Relaxed structures: Sc4SnBiN2

Films of Sc4SnBiN2 with (11-20) faces were cut to different thicknesses. Each has the bulk's composition, and bare surfaces. The in-plane lattice was held at the bulk's, and all atoms relaxed.

Sc4SnBiN2 (P-6m2), relaxed in PBEsol:
{"group": "P-6m2", "cell": {"a": 3.301, "c": 14.32}, "sites": [["Bi", "1d", "1/3", "2/3", 0.5], ["N", "2i", "2/3", "1/3", 0.2497], ["Sc", "2g", 0, 0, 0.3288], ["Sc", "2h", "1/3", "2/3", 0.1678], ["Sn", "1a", 0, 0, 0]]}

Sc4SnBiN2 (P-6m2), relaxed in r2SCAN+D3(BJ):
{"group": "P-6m2", "cell": {"a": 3.321, "c": 14.273}, "sites": [["Bi", "1d", "1/3", "2/3", 0.5], ["N", "2i", "2/3", "1/3", 0.2504], ["Sc", "2g", 0, 0, 0.3296], ["Sc", "2h", "1/3", "2/3", 0.1673], ["Sn", "1a", 0, 0, 0]]}

The (11-20) surface of Sc4SnBiN2 (P-6m2), 5.0 Å film, relaxed in r2SCAN:
24
Lattice="14.3619 0 0 0 5.7833 0 0 0 16.3012" pbc="T T F"
Bi 7.181 1.411 5.968
Sc 4.706 3.09 6.436
Sc 9.656 3.09 6.436
Sc 2.556 0.761 6.567
Sc 11.806 0.761 6.567
Sn 0 2.494 6.62
N 3.705 4.849 6.743
N 10.657 4.849 6.743
Sc 5.001 0.061 8.151
Sc 9.361 0.061 8.151
N 3.71 1.914 8.151
N 10.652 1.914 8.151
Sc 2.426 3.816 8.151
Bi 7.181 3.79 8.151
Sc 11.936 3.816 8.151
Sn 0 5.631 8.151
N 3.705 4.849 9.558
N 10.657 4.849 9.558
Sc 2.556 0.761 9.734
Sc 11.806 0.761 9.734
Sn 0 2.494 9.681
Sc 4.706 3.09 9.865
Sc 9.656 3.09 9.865
Bi 7.181 1.411 10.333

The (11-20) surface of Sc4SnBiN2 (P-6m2), 5.0 Å film, relaxed in PBEsol:
24
Lattice="14.3204 0 0 0 5.7179 0 0 0 16.3012" pbc="T T F"
Bi 7.16 1.36 6.009
Sc 4.697 3.045 6.476
Sc 9.624 3.045 6.476
Sc 2.532 0.755 6.598
Sc 11.788 0.755 6.598
Sn 0 2.508 6.63
N 3.689 4.795 6.74
N 10.632 4.795 6.74
Sc 4.966 0.061 8.151
Sc 9.354 0.061 8.151
N 3.689 1.898 8.151
N 10.631 1.898 8.151
Sc 2.43 3.778 8.151
Bi 7.16 3.751 8.151
Sc 11.89 3.778 8.151
Sn 0 5.555 8.151
N 3.689 4.795 9.561
N 10.632 4.795 9.561
Sc 2.532 0.755 9.704
Sc 11.788 0.755 9.704
Sn 0 2.508 9.671
Sc 4.697 3.045 9.826
Sc 9.624 3.045 9.826
Bi 7.16 1.36 10.292

The (11-20) surface of Sc4SnBiN2 (P-6m2), 5.0 Å film, relaxed in r2SCAN+D3(BJ):
24
Lattice="14.273 0 0 0 5.7521 0 0 0 16.3012" pbc="T T F"
Bi 7.137 1.368 5.956
Sc 4.69 3.073 6.427
Sc 9.583 3.073 6.427
Sc 2.541 0.762 6.563
Sc 11.732 0.762 6.563
Sn 0 2.504 6.617
N 3.689 4.826 6.743
N 10.584 4.826 6.743
Sc 4.984 0.065 8.151
Sc 9.289 0.065 8.151
N 3.69 1.905 8.151
N 10.583 1.905 8.151
Bi 7.137 3.748 8.151
Sc 2.418 3.794 8.151
Sc 11.855 3.794 8.151
Sn 0 5.61 8.151
N 3.689 4.826 9.558
N 10.584 4.826 9.558
Sc 2.541 0.762 9.738
Sc 11.732 0.762 9.738
Sn 0 2.504 9.684
Sc 4.69 3.073 9.874
Sc 9.583 3.073 9.874
Bi 7.137 1.368 10.345

The (11-20) surface of Sc4SnBiN2 (P-6m2), 6.6 Å film, relaxed in r2SCAN:
32
Lattice="14.3619 0 0 0 5.7833 0 0 0 17.9519" pbc="T T F"
Bi 7.181 1.42 5.909
Sc 4.69 3.075 6.45
Sc 9.672 3.075 6.45
Sc 2.501 0.749 6.573
Sc 11.861 0.749 6.573
Sn 0 2.561 6.757
N 3.664 4.829 6.807
N 10.698 4.829 6.807
Bi 7.181 3.876 7.88
Sn 0 5.544 7.905
N 3.702 1.938 8.031
N 10.66 1.938 8.031
Sc 4.955 0.081 8.067
Sc 9.407 0.081 8.067
Sc 2.446 3.833 8.213
Sc 11.916 3.833 8.213
Sc 2.446 0.942 9.739
Sc 11.916 0.942 9.739
Sc 4.955 2.972 9.885
Sc 9.407 2.972 9.885
N 3.702 4.83 9.921
N 10.66 4.83 9.921
Sn 0 2.652 10.047
Bi 7.181 0.984 10.072
N 3.664 1.938 11.145
N 10.698 1.938 11.145
Sn 0 5.452 11.195
Sc 2.501 3.64 11.379
Sc 11.861 3.64 11.379
Sc 4.69 0.183 11.502
Sc 9.672 0.183 11.502
Bi 7.181 4.312 12.043

The (11-20) surface of Sc4SnBiN2 (P-6m2), 6.6 Å film, relaxed in PBEsol:
32
Lattice="14.3204 0 0 0 5.7179 0 0 0 17.9519" pbc="T T F"
Bi 7.16 1.328 6.013
Sc 4.692 3.037 6.497
Sc 9.629 3.037 6.497
Sc 2.49 0.746 6.607
Sc 11.83 0.746 6.607
Sn 0 2.567 6.776
N 3.643 4.774 6.794
N 10.678 4.774 6.794
Bi 7.16 3.855 7.897
Sn 0 5.498 7.961
Sc 4.905 0.069 8.105
Sc 9.416 0.069 8.105
N 3.678 1.922 8.053
N 10.643 1.922 8.053
Sc 2.448 3.795 8.22
Sc 11.872 3.795 8.22
Sc 2.448 0.936 9.732
Sc 11.872 0.936 9.732
Sc 4.905 2.928 9.847
Sc 9.416 2.928 9.847
N 3.678 4.781 9.899
N 10.643 4.781 9.899
Sn 0 2.639 9.991
Bi 7.16 0.996 10.055
N 3.643 1.915 11.158
N 10.678 1.915 11.158
Sn 0 5.426 11.176
Sc 2.49 3.605 11.345
Sc 11.83 3.605 11.345
Sc 4.692 0.178 11.455
Sc 9.629 0.178 11.455
Bi 7.16 4.187 11.939

The (11-20) surface of Sc4SnBiN2 (P-6m2), 6.6 Å film, relaxed in r2SCAN+D3(BJ):
32
Lattice="14.273 0 0 0 5.7521 0 0 0 17.9519" pbc="T T F"
Bi 7.137 1.386 5.915
Sc 4.661 3.055 6.442
Sc 9.612 3.055 6.442
Sc 2.48 0.748 6.564
Sc 11.793 0.748 6.564
Sn 0 2.567 6.744
N 3.641 4.805 6.806
N 10.632 4.805 6.806
Bi 7.137 3.838 7.884
Sn 0 5.529 7.912
N 3.68 1.929 8.036
N 10.593 1.929 8.036
Sc 4.929 0.082 8.069
Sc 9.344 0.082 8.069
Sc 2.428 3.812 8.216
Sc 11.846 3.812 8.216
Sc 2.428 0.936 9.736
Sc 11.846 0.936 9.736
Sc 4.929 2.958 9.882
Sc 9.344 2.958 9.882
N 3.68 4.805 9.916
N 10.593 4.805 9.916
Sn 0 2.653 10.04
Bi 7.137 0.962 10.068
N 3.641 1.929 11.146
N 10.632 1.929 11.146
Sn 0 5.443 11.207
Sc 2.48 3.624 11.388
Sc 11.793 3.624 11.388
Sc 4.661 0.179 11.51
Sc 9.612 0.179 11.51
Bi 7.137 4.262 12.036

The (11-20) surface of Sc4SnBiN2 (P-6m2), 8.3 Å film, relaxed in r2SCAN:
40
Lattice="14.3619 0 0 0 5.7833 0 0 0 19.6025" pbc="T T F"
Bi 7.181 1.519 5.737
Sc 4.664 3.084 6.441
Sc 9.698 3.084 6.441
Sn 0 2.631 6.494
Sc 2.437 0.733 6.585
Sc 11.925 0.733 6.585
N 3.617 4.825 6.756
N 10.744 4.825 6.756
Bi 7.181 3.904 7.797
Sn 0 5.651 7.992
Sc 4.867 0.033 8.112
Sc 9.495 0.033 8.112
N 3.653 1.915 8.052
N 10.709 1.915 8.052
Sc 2.419 3.814 8.201
Sc 11.943 3.814 8.201
Sc 2.455 0.937 9.801
Bi 7.181 0.935 9.801
Sc 11.906 0.937 9.801
Sn 0 2.75 9.801
Sc 4.836 2.901 9.801
Sc 9.526 2.901 9.801
N 3.69 4.819 9.801
N 10.672 4.819 9.801
Sc 2.419 3.814 11.402
Sc 11.943 3.814 11.402
Sc 4.867 0.033 11.491
Sc 9.495 0.033 11.491
N 3.653 1.915 11.55
N 10.709 1.915 11.55
Sn 0 5.651 11.611
Bi 7.181 3.904 11.805
N 3.617 4.825 12.847
N 10.744 4.825 12.847
Sc 2.437 0.733 13.017
Sc 11.925 0.733 13.017
Sn 0 2.631 13.108
Sc 4.664 3.084 13.162
Sc 9.698 3.084 13.162
Bi 7.181 1.519 13.866

The (11-20) surface of Sc4SnBiN2 (P-6m2), 8.3 Å film, relaxed in PBEsol:
40
Lattice="14.3204 0 0 0 5.7179 0 0 0 19.6025" pbc="T T F"
Bi 7.16 1.379 5.909
Sn 0 2.629 6.544
Sc 4.65 3.035 6.5
Sc 9.67 3.035 6.5
Sc 2.429 0.735 6.627
Sc 11.891 0.735 6.627
N 3.602 4.769 6.768
N 10.719 4.769 6.768
Bi 7.16 3.883 7.833
Sn 0 5.596 8.046
Sc 4.831 0.034 8.144
Sc 9.49 0.034 8.144
N 3.623 1.898 8.081
N 10.697 1.898 8.081
Sc 2.413 3.778 8.218
Sc 11.907 3.778 8.218
Sc 2.447 0.928 9.801
Sc 11.873 0.928 9.801
Bi 7.16 0.966 9.801
Sn 0 2.738 9.801
Sc 4.801 2.879 9.801
Sc 9.519 2.879 9.801
N 3.662 4.77 9.801
N 10.658 4.77 9.801
Sc 2.413 3.778 11.385
Sc 11.907 3.778 11.385
Sc 4.831 0.034 11.459
Sc 9.49 0.034 11.459
N 3.623 1.898 11.521
N 10.697 1.898 11.521
Sn 0 5.596 11.557
Bi 7.16 3.883 11.769
N 3.602 4.769 12.835
N 10.719 4.769 12.835
Sc 2.429 0.735 12.976
Sc 11.891 0.735 12.976
Sn 0 2.629 13.059
Sc 4.65 3.035 13.103
Sc 9.67 3.035 13.103
Bi 7.16 1.379 13.694

The (11-20) surface of Sc4SnBiN2 (P-6m2), 8.3 Å film, relaxed in r2SCAN+D3(BJ):
40
Lattice="14.273 0 0 0 5.7521 0 0 0 19.6025" pbc="T T F"
Bi 7.137 1.47 5.763
Sc 4.637 3.062 6.437
Sc 9.636 3.062 6.437
Sn 0 2.637 6.498
Sc 2.419 0.736 6.58
Sc 11.854 0.736 6.58
N 3.596 4.8 6.757
N 10.677 4.8 6.757
Bi 7.137 3.861 7.817
Sn 0 5.635 8.007
Sc 4.846 0.036 8.109
Sc 9.428 0.036 8.109
N 3.631 1.907 8.058
N 10.642 1.907 8.058
Sc 2.401 3.795 8.204
Sc 11.872 3.795 8.204
Sc 2.438 0.934 9.801
Bi 7.137 0.92 9.801
Sc 11.835 0.934 9.801
Sn 0 2.743 9.801
Sc 4.811 2.888 9.801
Sc 9.462 2.888 9.801
N 3.67 4.797 9.801
N 10.603 4.797 9.801
Sc 2.401 3.795 11.399
Sc 11.872 3.795 11.399
Sc 4.846 0.036 11.493
Sc 9.428 0.036 11.493
N 3.631 1.907 11.544
N 10.642 1.907 11.544
Sn 0 5.635 11.595
Bi 7.137 3.861 11.786
N 3.596 4.8 12.845
N 10.677 4.8 12.845
Sc 2.419 0.736 13.023
Sc 11.854 0.736 13.023
Sn 0 2.637 13.104
Sc 4.637 3.062 13.166
Sc 9.636 3.062 13.166
Bi 7.137 1.47 13.839
